Relaxed structures: Cd3ZnSe4

In Cd3ZnSe4, every Se atom was replaced by S or Te. Each began in the structure of Cd3ZnSe4, and the atoms and the lattice relaxed within its symmetry.

Cd3ZnSe4 (Cmmm), unstable to distortion according to a learned potential, relaxed in PBEsol (GPAW):
{"group": "Cmmm", "cell": {"a": 7.882, "b": 11.09, "c": 3.939}, "sites": [["Cd", "2d", 0, 0, 0.5], ["Cd", "4e", 0.25, 0.25, 0], ["Se", "4g", 0.242, 0, 0], ["Se", "4j", 0, 0.2772, 0.5], ["Zn", "2c", 0, 0.5, 0.5]]}

Cd3ZnSe4 (Cmmm), unstable to distortion according to a learned potential, relaxed in AM05 (SIESTA):
{"group": "Cmmm", "cell": {"a": 7.845, "b": 11.157, "c": 3.939}, "sites": [["Cd", "2d", 0, 0, 0.5], ["Cd", "4e", 0.25, 0.25, 0], ["Se", "4g", 0.2448, 0, 0], ["Se", "4j", 0, 0.2777, 0.5], ["Zn", "2c", 0, 0.5, 0.5]]}

Cd3ZnS4 (Cmmm), unstable to distortion according to a learned potential, relaxed in PBEsol (GPAW):
{"group": "Cmmm", "cell": {"a": 7.542, "b": 10.597, "c": 3.777}, "sites": [["Cd", "2d", 0, 0, 0.5], ["Cd", "4e", 0.25, 0.25, 0], ["S", "4g", 0.2437, 0, 0], ["S", "4j", 0, 0.2765, 0.5], ["Zn", "2c", 0, 0.5, 0.5]]}

Cd3ZnS4 (Cmmm), unstable to distortion according to a learned potential, relaxed in AM05 (SIESTA):
{"group": "Cmmm", "cell": {"a": 7.525, "b": 10.643, "c": 3.776}, "sites": [["Cd", "2d", 0, 0, 0.5], ["Cd", "4e", 0.25, 0.25, 0], ["S", "4g", 0.2464, 0, 0], ["S", "4j", 0, 0.2762, 0.5], ["Zn", "2c", 0, 0.5, 0.5]]}

Cd3ZnTe4 (Cmmm), unstable to distortion according to a learned potential, relaxed in PBEsol (GPAW):
{"group": "Cmmm", "cell": {"a": 8.423, "b": 11.855, "c": 4.19}, "sites": [["Cd", "2d", 0, 0, 0.5], ["Cd", "4e", 0.25, 0.25, 0], ["Te", "4g", 0.2408, 0, 0], ["Te", "4j", 0, 0.2766, 0.5], ["Zn", "2c", 0, 0.5, 0.5]]}

Cd3ZnTe4 (Cmmm), unstable to distortion according to a learned potential, relaxed in AM05 (SIESTA):
{"group": "Cmmm", "cell": {"a": 8.371, "b": 11.856, "c": 4.193}, "sites": [["Cd", "2d", 0, 0, 0.5], ["Cd", "4e", 0.25, 0.25, 0], ["Te", "4g", 0.2448, 0, 0], ["Te", "4j", 0, 0.2738, 0.5], ["Zn", "2c", 0, 0.5, 0.5]]}

Cd3ZnS4 (Cmmm), held on the lattice of Cd3ZnSe4, relaxed in PBEsol (GPAW):
{"group": "Cmmm", "cell": {"a": 7.882, "b": 11.086, "c": 3.94}, "sites": [["Cd", "2d", 0, 0, 0.5], ["Cd", "4e", 0.25, 0.25, 0], ["S", "4g", 0.229, 0, 0], ["S", "4j", 0, 0.2886, 0.5], ["Zn", "2c", 0, 0.5, 0.5]]}

Cd3ZnS4 (Cmmm), held on the lattice of Cd3ZnSe4, relaxed in AM05 (SIESTA):
{"group": "Cmmm", "cell": {"a": 7.845, "b": 11.161, "c": 3.938}, "sites": [["Cd", "2d", 0, 0, 0.5], ["Cd", "4e", 0.25, 0.25, 0], ["S", "4g", 0.2331, 0, 0], ["S", "4j", 0, 0.2884, 0.5], ["Zn", "2c", 0, 0.5, 0.5]]}
